Crystal record: C5H7F2N5 (Pnma)

This crystal was derived from C5H7Cl2N5 (Pnma) by replacing Cl by F.

How was it computed?
We optimised the atoms and lattice with plane-wave HSE06+D3 in VASP, keeping the symmetry. For comparison we relaxed it with r2SCAN+D3(BJ) (our DFT code).

Computing times, on virtual CPUs of a shared AMD EPYC server
Method | k-points | One run
HSE06+D3 (VASP) | 2×3×2 | not given
r2SCAN+D3(BJ) (our DFT code) | 2×3×2 | 84 s on 2 CPUs
TASK (VASP) | 2×3×2 | not given
r2SCAN+D3(BJ)+SOC (our DFT code) | 2×3×2 | 41 s on 8 CPUs
sX-LDA (VASP) | 2×3×2 | not given
One run is the wall time to compute the 76-atom cell from scratch, at fixed geometry with those k-points, plus any analysis of its bands, orbitals and charges, which differs between methods. Semilocal runs correct the energies, forces and stresses of HSE06+D3 (VASP) and sX-LDA (VASP) for a coarse k-mesh, and a single run's time leaves them out.

The formation energy's elemental references include diamond-cubic C. HSE06+D3 (VASP): In tests on layered crystals, this functional mostly had a layer's own lattice within 1%, but put the layers 2 to 3% too far apart. The HSE06+D3 k-mesh is coarse, which can put its gap about 0.05 eV off.

Where are the atoms?
Orthorhombic, Pnma (No. 62), with a = 13.108 Å, b = 6.196 Å, c = 8.460 Å
H 4c (0.0568, 3/4, 0.111), 4c (0.2473, 1/4, 0.574), 4c (0.2029, 1/4, 0.188), 4c (0.0204, 1/4, 0.308), 4c (0.3693, 1/4, 0.360), 4c (0.1076, 1/4, 0.753), 4c (0.1129, 1/4, 0.963)
C 4c (0.0939, 3/4, 0.225), 4c (0.0869, 3/4, 0.486), 4c (0.1922, 3/4, 0.495), 4c (0.2500, 1/4, 0.855), 4c (0.3659, 1/4, 0.234)
N 4c (0.1959, 3/4, 0.220), 4c (0.0341, 3/4, 0.350), 4c (0.2806, 1/4, 0.151), 4c (0.4474, 1/4, 0.139), 4c (0.1490, 1/4, 0.855)
F 4c (0.2046, 1/4, 0.474), 4c (0.0898, 1/4, 0.162)

What does the calculation predict?
Property | HSE06+D3 | r2SCAN+D3(BJ)
Band gap (eV) | 4.52 | 3.61
Formation energy (eV/atom) | n/a | −0.457
Volume per atom (Å³) | 9.04 | 8.81
Harmonic-mean hole mass (m_e) | n/a | 2.73

In HSE06+D3 the gap is direct; the valence edge is mainly N p and C p; the conduction edge is mainly C p and N p.

What is known of its stability?
At 0 K, rVV10 in our DFT code finds a vibration that is very soft or unstable.